Relaxed structures: Si4GeSn3

Biaxial strain was applied to Si4GeSn3 in the (001) plane. Positive strain is tensile. Indices refer to the conventional cell of the ordered crystal (Cmm2). The atoms and the rest of the lattice relaxed, so that the only stress is the imposed one.

Si4GeSn3 (Cmm2), relaxed in HSE06 (our DFT code):
{"group": "Cmm2", "cell": {"a": 8.24, "b": 8.341, "c": 5.923}, "sites": [["Ge", "2a", 0, 0, 0.023], ["Si", "4c", 0.25, 0.25, 0.4778], ["Si", "4e", 0, 0.2408, 0.2621], ["Sn", "2b", 0, 0.5, 0.0258], ["Sn", "4d", 0.2434, 0, 0.7357]]}

Si4GeSn3 (Cmm2), relaxed in LDA (CP2K):
{"group": "Cmm2", "cell": {"a": 8.132, "b": 8.225, "c": 5.826}, "sites": [["Ge", "2a", 0, 0, 0.0223], ["Si", "4c", 0.25, 0.25, 0.4789], ["Si", "4e", 0, 0.2413, 0.2615], ["Sn", "2b", 0, 0.5, 0.0236], ["Sn", "4d", 0.2435, 0, 0.7367]]}

Si4GeSn3 (Cmm2), +1.5% biaxial strain in the (001) plane, relaxed in r2SCAN (our DFT code):
{"group": "Cmm2", "cell": {"a": 8.367, "b": 8.475, "c": 5.862}, "sites": [["Ge", "2a", 0, 0, 0.0234], ["Si", "4c", 0.25, 0.25, 0.4778], ["Si", "4e", 0, 0.2408, 0.2619], ["Sn", "2b", 0, 0.5, 0.0261], ["Sn", "4d", 0.2432, 0, 0.7355]]}

Si4GeSn3 (Cmm2), +1.5% biaxial strain in the (001) plane, relaxed in PBEsol (our DFT code):
{"group": "Cmm2", "cell": {"a": 8.332, "b": 8.459, "c": 5.836}, "sites": [["Ge", "2a", 0, 0, 0.9765], ["Si", "4c", 0.25, 0.25, 0.5226], ["Si", "4e", 0, 0.2404, 0.7378], ["Sn", "2b", 0, 0.5, 0.9722], ["Sn", "4d", 0.2435, 0, 0.2653]]}

Si4GeSn3 (Cmm2), +1.5% biaxial strain in the (001) plane, relaxed in HSE06 (our DFT code):
{"group": "Cmm2", "cell": {"a": 8.363, "b": 8.466, "c": 5.853}, "sites": [["Ge", "2a", 0, 0, 0.0231], ["Si", "4c", 0.25, 0.25, 0.478], ["Si", "4e", 0, 0.2411, 0.262], ["Sn", "2b", 0, 0.5, 0.0256], ["Sn", "4d", 0.2433, 0, 0.7356]]}

Si4GeSn3 (Cmm2), +3% biaxial strain in the (001) plane, relaxed in r2SCAN (our DFT code):
{"group": "Cmm2", "cell": {"a": 8.491, "b": 8.601, "c": 5.789}, "sites": [["Ge", "2a", 0, 0, 0.0235], ["Si", "4c", 0.25, 0.25, 0.4779], ["Si", "4e", 0, 0.241, 0.2619], ["Sn", "2b", 0, 0.5, 0.026], ["Sn", "4d", 0.2432, 0, 0.7355]]}

Si4GeSn3 (Cmm2), +3% biaxial strain in the (001) plane, relaxed in PBEsol (our DFT code):
{"group": "Cmm2", "cell": {"a": 8.455, "b": 8.584, "c": 5.754}, "sites": [["Ge", "2a", 0, 0, 0.9762], ["Si", "4c", 0.25, 0.25, 0.5226], ["Si", "4e", 0, 0.2407, 0.7378], ["Sn", "2b", 0, 0.5, 0.972], ["Sn", "4d", 0.2435, 0, 0.2654]]}

Si4GeSn3 (Cmm2), +3% biaxial strain in the (001) plane, relaxed in HSE06 (our DFT code):
{"group": "Cmm2", "cell": {"a": 8.487, "b": 8.591, "c": 5.781}, "sites": [["Ge", "2a", 0, 0, 0.9769], ["Si", "4c", 0.25, 0.25, 0.5218], ["Si", "4e", 0, 0.2413, 0.7381], ["Sn", "2b", 0, 0.5, 0.9745], ["Sn", "4d", 0.2433, 0, 0.2644]]}

Si4GeSn3 (Cmm2), +4.5% biaxial strain in the (001) plane, relaxed in r2SCAN (our DFT code):
{"group": "Cmm2", "cell": {"a": 8.615, "b": 8.726, "c": 5.714}, "sites": [["Ge", "2a", 0, 0, 0.0236], ["Si", "4c", 0.25, 0.25, 0.478], ["Si", "4e", 0, 0.2412, 0.2618], ["Sn", "2b", 0, 0.5, 0.0259], ["Sn", "4d", 0.2432, 0, 0.7354]]}

Si4GeSn3 (Cmm2), +4.5% biaxial strain in the (001) plane, relaxed in PBEsol (our DFT code):
{"group": "Cmm2", "cell": {"a": 8.578, "b": 8.709, "c": 5.667}, "sites": [["Ge", "2a", 0, 0, 0.9758], ["Si", "4c", 0.25, 0.25, 0.5228], ["Si", "4e", 0, 0.2409, 0.7377], ["Sn", "2b", 0, 0.5, 0.9718], ["Sn", "4d", 0.2434, 0, 0.2657]]}

Si4GeSn3 (Cmm2), +4.5% biaxial strain in the (001) plane, relaxed in HSE06 (our DFT code):
{"group": "Cmm2", "cell": {"a": 8.61, "b": 8.716, "c": 5.709}, "sites": [["Ge", "2a", 0, 0, 0.9768], ["Si", "4c", 0.25, 0.25, 0.5217], ["Si", "4e", 0, 0.2415, 0.7381], ["Sn", "2b", 0, 0.5, 0.9746], ["Sn", "4d", 0.2433, 0, 0.2645]]}

Si4GeSn3 (Cmm2), +4.5% biaxial strain in the (001) plane, relaxed in LDA (CP2K):
{"group": "Cmm2", "cell": {"a": 8.499, "b": 8.595, "c": 5.598}, "sites": [["Ge", "2a", 0, 0, 0.0227], ["Si", "4c", 0.25, 0.25, 0.4787], ["Si", "4e", 0, 0.2418, 0.2616], ["Sn", "2b", 0, 0.5, 0.0238], ["Sn", "4d", 0.2435, 0, 0.7364]]}

Si4GeSn3 (Cmm2), +4.5% biaxial strain in the (001) plane, other dimensions held, relaxed in r2SCAN (our DFT code):
{"group": "Cmm2", "cell": {"a": 8.615, "b": 8.726, "c": 5.933}, "sites": [["Ge", "2a", 0, 0, 0.0229], ["Si", "4c", 0.25, 0.25, 0.4788], ["Si", "4e", 0, 0.2416, 0.2616], ["Sn", "2b", 0, 0.5, 0.0246], ["Sn", "4d", 0.2434, 0, 0.7359]]}

Si4GeSn3 (Cmm2), +4.5% biaxial strain in the (001) plane, other dimensions held, relaxed in PBEsol (our DFT code):
{"group": "Cmm2", "cell": {"a": 8.578, "b": 8.709, "c": 5.915}, "sites": [["Ge", "2a", 0, 0, 0.9766], ["Si", "4c", 0.25, 0.25, 0.5217], ["Si", "4e", 0, 0.2414, 0.7381], ["Sn", "2b", 0, 0.5, 0.974], ["Sn", "4d", 0.2435, 0, 0.2649]]}

Si4GeSn3 (Cmm2), +4.5% biaxial strain in the (001) plane, other dimensions held, relaxed in HSE06 (our DFT code):
{"group": "Cmm2", "cell": {"a": 8.61, "b": 8.716, "c": 5.923}, "sites": [["Ge", "2a", 0, 0, 0.9775], ["Si", "4c", 0.25, 0.25, 0.521], ["Si", "4e", 0, 0.2418, 0.7383], ["Sn", "2b", 0, 0.5, 0.9758], ["Sn", "4d", 0.2435, 0, 0.264]]}
